Relaxed structures from a DFT study of W on Sr's site in SrTiO3 (Pm-3m)

They can include metastable forms and reference structures, such as a clean host or a free molecule. Learned potentials proposed many of the starting structures, and made any amorphous part.

A periodic cell (O36Sr11Ti12W, charge +2, net moment 2 μB), relaxed in HSE06:
60
Lattice="3.9067 7.8133 3.9067 3.9067 3.9067 -7.8133 -3.9067 7.8133 -3.9067" pbc="T T T"
O 1.44 11.714 -10.042
Ti 1.887 9.805 -9.793
O 1.926 9.853 -7.852
O 2.101 5.784 -7.789
Sr -0.008 7.816 -7.81
Sr 3.905 7.981 -7.812
Sr 0.006 11.743 -7.801
Sr 3.942 11.741 -7.756
O 1.949 13.601 -7.832
W 3.92 4.786 -7.446
O 2.475 3.908 -6.148
O 3.915 6.064 -5.945
O -1.716 7.742 -5.934
O 1.753 7.796 -5.876
O 3.866 9.604 -5.866
Ti -1.904 9.836 -5.883
O 5.654 11.654 -5.877
O 0.005 13.508 -5.855
Ti 5.832 13.709 -5.873
Ti 1.842 5.942 -5.775
Ti 2.01 9.823 -5.847
O -0.06 9.926 -5.815
Ti 5.923 9.86 -5.796
O 2.091 11.702 -5.842
Ti 1.892 13.685 -5.784
O 3.973 13.797 -5.842
O 1.805 15.607 -5.85
O 3.909 17.252 -5.819
Sr -0.029 3.955 -3.896
O 1.966 5.772 -3.937
Sr 3.92 7.832 -3.891
Sr -0.048 7.877 -3.89
O 5.832 9.629 -3.924
O -2.058 9.655 -3.879
O 1.948 9.743 -3.904
Sr 3.948 11.748 -3.916
Sr 0.024 11.774 -3.893
O 1.972 13.622 -3.928
O -0.039 6.101 -1.957
O 2.144 7.783 -1.97
Ti 2.055 9.836 -1.983
Ti 5.942 9.756 -2.018
O 3.959 9.971 -1.999
O 1.789 11.646 -1.954
O -1.766 11.675 -1.976
O 3.954 13.422 -1.984
O 0.012 13.769 -2
O -1.73 3.863 -1.928
O 1.711 3.857 -1.916
Ti 1.921 5.943 -1.89
O -0.003 9.54 -1.918
Ti -1.821 9.865 -1.861
Ti 1.905 13.764 -1.888
O 1.935 5.848 -0.017
Sr 3.932 7.84 0.048
O 5.786 9.825 0.002
Sr 0.037 11.749 0.005
O 2.007 13.56 -0.023
O 2.109 9.729 0.059
O 3.925 9.302 2.327

A periodic cell (O36Sr11Ti12W, charge +3, net moment 1 μB), relaxed in HSE06:
60
Lattice="3.9067 7.8133 3.9067 3.9067 3.9067 -7.8133 -3.9067 7.8133 -3.9067" pbc="T T T"
O 1.503 11.758 -10.007
Ti 1.891 13.764 -9.811
Ti 1.993 9.647 -9.708
O 2.08 9.793 -7.879
Sr -0.012 11.737 -7.872
O 1.838 13.597 -7.87
W 3.902 19.062 -7.376
O 2.37 3.93 -6.097
O 3.893 13.833 -6.07
O -1.737 7.847 -6.013
O -0.008 9.962 -6.038
O 5.604 11.732 -6.009
O 1.812 15.64 -5.97
Ti 1.979 5.949 -5.937
O 3.88 6.165 -5.945
O 1.776 7.847 -5.882
O 2.086 11.731 -5.885
Ti 1.859 13.602 -5.933
Ti 5.633 13.6 -5.868
Ti -1.746 9.773 -5.81
Ti 2.069 9.771 -5.793
O -0.033 13.518 -5.82
O 3.908 17.458 -5.786
O 3.899 9.638 -5.721
O 2.017 5.796 -3.965
O 6.298 9.974 -3.975
O 2.076 13.679 -3.981
O 5.613 13.803 -3.965
Sr -0.003 7.83 -3.927
Sr 3.849 7.787 -3.914
O 1.83 9.783 -3.931
O -1.712 9.9 -3.932
Sr 0.051 11.74 -3.901
Sr 3.913 11.725 -3.902
Sr 3.891 15.644 -3.937
O -0.023 13.748 -2.305
O -0.076 6.053 -2.168
O 3.957 9.911 -2.174
Ti 1.973 13.738 -2.066
O 1.639 3.842 -2.013
O -1.737 3.895 -2.043
Ti 1.897 5.847 -2.032
O 2.059 7.787 -1.997
Ti 5.773 9.675 -1.892
Ti 1.899 9.786 -1.922
O 1.838 11.717 -1.932
O -1.845 11.751 -1.914
O 0.007 9.625 -1.824
O 3.872 13.523 -1.849
O 1.777 5.823 -0.07
Sr -0.02 7.783 -0.059
Sr 3.873 7.772 -0.085
Sr -0.029 11.727 -0.07
Sr 3.89 11.738 -0.075
O 1.501 13.877 -0.082
Sr 0.034 3.923 0.006
O 2.219 9.75 0.011
O 5.645 9.795 -0.046
Ti 2.051 5.905 1.84
O 3.896 8.581 3.133

A periodic cell (O36Sr11Ti12W, charge +4), relaxed in DD-RSH-CAM:
60
Lattice="3.9067 7.8133 3.9067 3.9067 3.9067 -7.8133 -3.9067 7.8133 -3.9067" pbc="T T T"
O 1.4 11.75 -10.005
Ti 1.831 13.827 -9.822
Ti 1.985 9.597 -9.666
O 2.097 9.78 -7.869
O 1.849 13.604 -7.881
Sr -0.018 11.74 -7.831
W 3.908 19.007 -7.321
O 2.486 3.921 -6.089
O 3.878 13.813 -6.054
Ti 1.933 5.994 -5.952
O -1.737 7.845 -5.987
O 0.008 9.936 -6.008
O 5.626 11.738 -6.008
Ti 1.85 13.607 -5.958
O 1.811 15.632 -5.965
O 3.894 6.207 -5.942
O 1.797 7.849 -5.873
O 2.066 11.731 -5.898
Ti 5.608 13.6 -5.878
Ti -1.724 9.755 -5.81
Ti 2.079 9.795 -5.793
O -0.033 13.537 -5.833
O 3.917 9.664 -5.722
O 3.92 17.407 -5.736
O 2.012 5.801 -3.965
O 6.408 9.979 -3.964
O 2.072 13.677 -3.981
O 5.631 13.789 -3.965
Sr 0 7.843 -3.934
Sr 3.83 7.809 -3.911
O 1.862 9.796 -3.935
O -1.743 9.904 -3.932
Sr 0.038 11.733 -3.916
Sr 3.89 11.729 -3.906
Sr 3.88 15.616 -3.91
O -0.015 13.759 -2.34
O -0.103 6.053 -2.18
O 4.011 9.931 -2.165
Ti 1.893 5.835 -2.074
Ti 1.924 13.722 -2.123
O -1.739 3.876 -2.029
O 1.679 3.858 -2.013
O 2.047 7.803 -2.007
O 0.022 9.648 -1.854
Ti 1.87 9.776 -1.937
O -1.839 11.774 -1.919
O 1.857 11.75 -1.934
O 3.905 13.54 -1.869
Ti 5.791 9.639 -1.848
O 1.775 5.842 -0.069
Sr -0.018 7.798 -0.076
Sr 3.846 7.777 -0.113
Sr -0.031 11.693 -0.088
Sr 3.881 11.728 -0.088
O 1.403 13.877 -0.064
Sr 0.035 3.93 -0.009
O 2.176 9.758 0.005
O 5.664 9.784 -0.024
Ti 2.032 5.925 1.778
O 3.9 8.505 3.202

A periodic cell (O36Sr11Ti12W, charge +3, net moment 1 μB), relaxed in DD-RSH-CAM:
60
Lattice="3.9067 7.8133 3.9067 3.9067 3.9067 -7.8133 -3.9067 7.8133 -3.9067" pbc="T T T"
O 1.42 11.753 -10.094
Ti 1.889 9.768 -9.808
O 2.188 5.826 -7.765
O 1.913 9.863 -7.849
Sr 0.011 11.737 -7.831
Sr 3.948 11.72 -7.753
O 1.954 13.596 -7.824
W 3.92 4.837 -7.46
O 2.511 3.96 -6.225
O 3.919 6.047 -5.954
O -1.718 7.739 -5.905
O 1.765 7.805 -5.862
O 3.859 9.628 -5.867
Ti -1.883 9.832 -5.913
Ti 2.013 9.826 -5.851
O 0.001 13.524 -5.855
Ti 5.805 13.688 -5.892
O 1.824 15.614 -5.853
Ti 1.825 5.96 -5.762
O -0.069 9.918 -5.784
O 2.071 11.712 -5.835
O 5.661 11.658 -5.845
Ti 1.876 13.66 -5.782
O 3.983 13.782 -5.809
O 3.909 17.269 -5.826
O 1.895 2.009 -3.888
Sr -0.039 3.951 -3.899
O 1.963 5.765 -3.938
Sr 3.916 7.839 -3.894
Sr -0.049 7.874 -3.877
O 5.831 9.622 -3.924
O 1.966 9.751 -3.899
Sr 3.926 11.729 -3.915
Sr 0.03 11.781 -3.887
O 1.954 13.637 -3.926
Sr 3.884 15.638 -3.904
O -2.137 9.675 -3.846
Ti 5.943 9.7 -2.053
O -0.044 6.089 -1.952
O 2.124 7.782 -1.973
Ti 2.063 9.831 -2.002
O 3.967 9.955 -1.992
O -1.786 11.679 -1.966
O 3.96 13.436 -2.001
O 0.009 13.749 -1.999
O 1.705 3.846 -1.909
O -1.745 3.869 -1.926
Ti 1.919 5.941 -1.894
O -0.003 9.561 -1.926
O 1.818 11.643 -1.946
Ti 1.904 13.76 -1.894
Ti -1.802 9.873 -1.836
Sr -0.003 4.11 -0.002
O 1.94 5.862 -0.014
Sr 3.931 7.822 0.027
Sr 0.053 11.753 -0.01
O 2.007 13.557 -0.022
O 2.111 9.721 0.079
Ti 2.022 5.948 2.008
O 3.929 9.199 2.373

A periodic cell (O36Sr11Ti12W, charge +2, net moment 2 μB), relaxed in DD-RSH-CAM:
60
Lattice="3.9067 7.8133 3.9067 3.9067 3.9067 -7.8133 -3.9067 7.8133 -3.9067" pbc="T T T"
O 1.457 11.716 -10.033
Ti 1.884 9.799 -9.798
O 2.097 5.782 -7.784
O 1.925 9.848 -7.849
Sr 0.006 11.744 -7.803
Sr 3.947 11.732 -7.752
O 1.951 13.608 -7.831
W 3.918 4.784 -7.446
O 2.457 3.91 -6.133
O 3.915 6.058 -5.946
O -1.734 7.741 -5.927
O 1.767 7.8 -5.874
O 3.867 9.62 -5.866
Ti -1.905 9.826 -5.884
O 5.674 11.656 -5.879
O 0.004 13.527 -5.855
Ti 5.832 13.698 -5.874
O 1.823 15.605 -5.854
Ti 1.844 5.948 -5.777
Ti 2.004 9.822 -5.847
O -0.055 9.908 -5.812
O 2.07 11.704 -5.845
Ti 1.897 13.681 -5.788
O 3.97 13.779 -5.834
O 3.91 17.263 -5.823
Sr -0.037 3.954 -3.889
O 1.964 5.781 -3.935
Sr 3.919 7.839 -3.888
Sr -0.048 7.876 -3.887
O 5.833 9.634 -3.926
O -2.057 9.654 -3.873
O 1.957 9.745 -3.903
Sr 3.938 11.746 -3.92
Sr 0.032 11.776 -3.896
O 1.965 13.629 -3.926
Sr 3.888 15.634 -3.904
O -0.036 6.082 -1.957
O 2.127 7.788 -1.968
Ti 5.943 9.749 -2.025
Ti 2.052 9.829 -1.986
O 3.96 9.954 -2
O 1.811 11.648 -1.951
O -1.779 11.68 -1.972
O 3.955 13.441 -1.981
O 0.01 13.752 -2.004
O -1.752 3.862 -1.927
O 1.736 3.858 -1.918
Ti 1.925 5.939 -1.894
O -0.005 9.559 -1.92
Ti -1.824 9.869 -1.861
Ti 1.903 13.755 -1.895
Sr -0.003 4.074 -0.007
O 1.939 5.851 -0.019
Sr 3.935 7.838 0.041
O 5.794 9.822 0.007
Sr 0.044 11.747 0.005
O 2.002 13.563 -0.023
O 2.105 9.729 0.056
Ti 2.013 5.946 2.011
O 3.926 9.333 2.322

A periodic cell (O36Sr11Ti12W, charge +3, net moment 1 μB), relaxed in DD-RSH-CAM:
60
Lattice="3.9067 7.8133 3.9067 3.9067 3.9067 -7.8133 -3.9067 7.8133 -3.9067" pbc="T T T"
O 1.508 11.754 -10.004
Ti 1.892 13.767 -9.815
Ti 1.992 9.645 -9.707
O 2.079 9.79 -7.881
Sr -0.009 11.74 -7.871
O 1.839 13.604 -7.874
W 3.903 19.056 -7.37
O 2.369 3.927 -6.092
O 3.879 13.825 -6.063
O -1.737 7.848 -6.008
O 0.005 9.949 -6.029
O 5.607 11.736 -6.007
O 1.813 15.642 -5.964
Ti 1.98 5.952 -5.939
O 3.881 6.159 -5.947
O 1.794 7.847 -5.883
O 2.072 11.734 -5.888
Ti 1.86 13.607 -5.935
Ti 5.616 13.602 -5.869
Ti -1.73 9.769 -5.81
Ti 2.066 9.776 -5.801
O -0.035 13.531 -5.832
O 3.909 17.459 -5.787
O 3.899 9.651 -5.733
O 2.012 5.801 -3.967
O 6.295 9.971 -3.972
O 2.061 13.681 -3.981
O 5.613 13.799 -3.967
Sr 0.003 7.822 -3.925
Sr 3.847 7.789 -3.922
O 1.847 9.786 -3.932
O -1.715 9.898 -3.936
Sr 0.05 11.744 -3.899
Sr 3.906 11.723 -3.894
Sr 3.892 15.638 -3.93
O -0.025 13.749 -2.296
O -0.075 6.034 -2.161
O 3.96 9.907 -2.153
Ti 1.963 13.738 -2.07
O 1.664 3.841 -2.013
O -1.753 3.894 -2.039
Ti 1.903 5.847 -2.033
O 2.047 7.789 -2
Ti 5.78 9.672 -1.888
Ti 1.9 9.785 -1.933
O 1.842 11.719 -1.935
O -1.851 11.755 -1.923
O 3.87 13.532 -1.857
O 0.006 9.636 -1.836
O 1.789 5.831 -0.072
Sr -0.018 7.786 -0.061
Sr 3.864 7.77 -0.089
Sr -0.032 11.726 -0.076
Sr 3.889 11.739 -0.077
O 1.505 13.872 -0.077
Sr 0.043 3.929 0.01
O 2.192 9.753 0.01
O 5.662 9.793 -0.044
Ti 2.044 5.909 1.839
O 3.896 8.564 3.15

A periodic cell (O36Sr11Ti12W, charge +3, net moment 1 μB), relaxed in HSE06:
60
Lattice="3.9067 7.8133 3.9067 3.9067 3.9067 -7.8133 -3.9067 7.8133 -3.9067" pbc="T T T"
O 1.518 11.696 -10.004
Ti 1.911 9.685 -9.794
O 2.427 5.64 -7.901
O -1.824 9.839 -7.902
O 1.835 9.831 -7.872
O 2.083 13.652 -7.868
Sr -0.014 11.734 -7.802
Sr 3.863 11.747 -7.848
W 3.937 4.359 -7.399
O 2.437 3.886 -6.11
O -1.688 7.773 -6.016
O 1.806 7.767 -5.973
O 3.886 9.599 -6.036
Ti -2.059 9.726 -5.975
O 5.61 11.688 -6.008
O 0.015 13.581 -6.012
O 3.919 17.283 -5.996
Ti 1.822 9.807 -5.88
O 2.056 11.713 -5.875
O 1.821 15.624 -5.866
Ti 1.992 5.947 -5.791
O 3.919 6.018 -5.793
Ti 5.625 9.802 -5.84
O -0.01 9.865 -5.752
Ti 1.899 13.661 -5.774
O 3.932 13.78 -5.685
O -1.655 5.746 -3.961
O 1.844 5.801 -3.986
O -2.381 9.566 -3.975
O 5.625 9.634 -3.967
O 2.05 9.747 -3.959
Sr 0.005 11.707 -3.969
Sr 3.903 11.679 -3.962
Sr 3.902 15.674 -3.979
Sr 0.022 3.871 -3.867
Sr -0.018 7.828 -3.878
O 1.728 13.656 -3.896
Sr 3.862 7.794 -3.844
O 3.977 13.437 -2.199
O -0.069 9.587 -2.143
O 2.071 7.822 -1.98
Ti 5.93 9.699 -2.03
Ti 2 9.815 -1.993
O -1.721 11.743 -2.039
O 1.69 11.765 -2.005
O -1.825 3.879 -1.926
O 1.858 3.884 -1.922
Ti 1.93 5.866 -1.856
Ti -1.873 9.888 -1.883
O 3.888 9.973 -1.889
Ti 2.203 13.7 -1.921
O 0.022 6.003 -1.829
O 0.022 14.848 -0.8
Sr -0.03 3.906 -0.069
Sr 3.891 7.827 -0.07
O 2.189 5.857 0.013
O 1.791 9.788 -0.048
Sr 0.034 11.685 0.001
O 3.921 9.671 1.607
Ti 1.927 9.699 1.868

A periodic cell (O36Sr11Ti12W, charge +3, net moment 1 μB), relaxed in DD-RSH-CAM:
60
Lattice="3.9067 7.8133 3.9067 3.9067 3.9067 -7.8133 -3.9067 7.8133 -3.9067" pbc="T T T"
O 1.525 11.701 -10
Ti 1.912 9.681 -9.801
O 2.425 5.646 -7.896
O -1.832 9.83 -7.903
O 1.836 9.823 -7.873
O 2.07 13.656 -7.867
Sr -0.013 11.732 -7.796
Sr 3.864 11.747 -7.848
W 3.94 4.366 -7.39
O 2.436 3.889 -6.102
O -1.687 7.77 -6.013
O 1.814 7.771 -5.964
O 3.871 9.614 -6.026
Ti -2.048 9.72 -5.98
O 5.614 11.685 -6.004
O 0.015 13.591 -5.99
O 3.918 17.287 -5.994
Ti 1.821 9.804 -5.883
O 2.039 11.715 -5.876
O 1.834 15.622 -5.869
Ti 1.997 5.952 -5.787
O 3.92 6.014 -5.796
Ti 5.608 9.801 -5.845
O -0.015 9.863 -5.762
Ti 1.91 13.66 -5.782
O 3.934 13.767 -5.701
O -1.657 5.749 -3.964
O 1.859 5.806 -3.984
O -2.377 9.57 -3.973
O 5.628 9.64 -3.971
O 2.033 9.752 -3.957
Sr 0.01 11.71 -3.97
Sr 3.898 11.682 -3.961
Sr 3.902 15.672 -3.986
Sr 0.019 3.865 -3.868
Sr -0.022 7.839 -3.867
O 1.758 13.655 -3.895
Sr 3.86 7.799 -3.834
O 3.991 13.446 -2.188
O -0.074 9.608 -2.129
O 2.057 7.822 -1.98
Ti 5.933 9.697 -2.039
Ti 1.997 9.809 -1.994
O -1.741 11.746 -2.035
O 1.715 11.767 -2.004
O -1.833 3.877 -1.934
O 1.862 3.884 -1.928
Ti 1.931 5.861 -1.865
Ti -1.88 9.893 -1.881
O 3.887 9.953 -1.9
Ti 2.222 13.696 -1.926
O 0.019 5.994 -1.837
O 0.024 14.868 -0.782
Sr -0.032 3.908 -0.075
Sr 3.893 7.827 -0.081
O 2.162 5.855 0.012
O 1.804 9.784 -0.049
Sr 0.043 11.677 0.006
O 3.921 9.671 1.612
Ti 1.943 9.69 1.865
